Computed properties of KInS (P21/m)

KInS was derived from KTlS (P21/m) by replacing Tl by In.

Structure relaxed by HSE06 in our DFT code. Relaxed separately: r2SCAN (our DFT code) and r2SCAN+rVV10+SOC (our DFT code).

Computing times, on virtual CPUs of a shared AMD EPYC server
Method | k-points | One run
HSE06 (our DFT code) | 5×6×4 | 68 s on 2 CPUs
r2SCAN (our DFT code) | 5×6×4 | 45 s on 1 CPU
r2SCAN+rVV10+SOC (our DFT code) | 5×6×4 | 84 s on 1 CPU
mBEEF (VASP) | 5×6×4 | not given
RPA@r2SCAN (VASP) | n/a | not given
One run is the wall time to compute the 6-atom cell from scratch, at fixed geometry with those k-points, plus any analysis of its bands, orbitals and charges, which differs between methods. The RPA's time for a cell covers about twenty starts of its program, on the primitive cell and several k-meshes, which count as one run.

The formation energy's elemental references include the S8 molecule.

The crystal is monoclinic (P21/m). Its primitive cell in extended XYZ format, in Å:
6
Lattice="6.2532 0 -0.0564 0 4.432 0 -3.1095 0 6.7968" pbc="T T T"
S 3.125 3.324 1.655
S 0.018 1.108 5.085
K 0.058 3.324 2.752
K 3.085 1.108 3.989
In -1.437 3.324 6.25
In 4.581 1.108 0.49

Property | HSE06 | r2SCAN | r2SCAN+rVV10+SOC
Band gap (eV) | 1.51 | 1.21 | 1.14
Formation energy (eV/atom) | −0.776 | −0.890 | −0.911
Volume per atom (Å³) | 31.27 | 30.49 | 28.85
Harmonic-mean electron mass (m_e) | n/a | 0.424 | n/a
Harmonic-mean hole mass (m_e) | n/a | 0.61 | 0.46
Highest TO phonon at Γ (cm⁻¹) | 218 | 224 | n/a

In HSE06 the gap is indirect. PBEsol+D3(BJ) in the program GPAW disagrees on the volume per atom, giving 26.19 Å³. mBEEF in the program VASP disagrees on the harmonic-mean hole mass, giving 0.81 m_e. The hybrid revPBE0 in our DFT code has no result, as it relaxes the crystal to another structure.

At 0 K, HSE06 finds no imaginary vibration at the zone centre. The RPA's numerical error is about 5 meV per atom in a crystal with a clear gap and 15 in one without, or at times three times that, so it doesn't resolve smaller differences. In RPA@r2SCAN (VASP), at the HSE06 geometry, this crystal's formation energy from the elements is −0.887 eV/atom.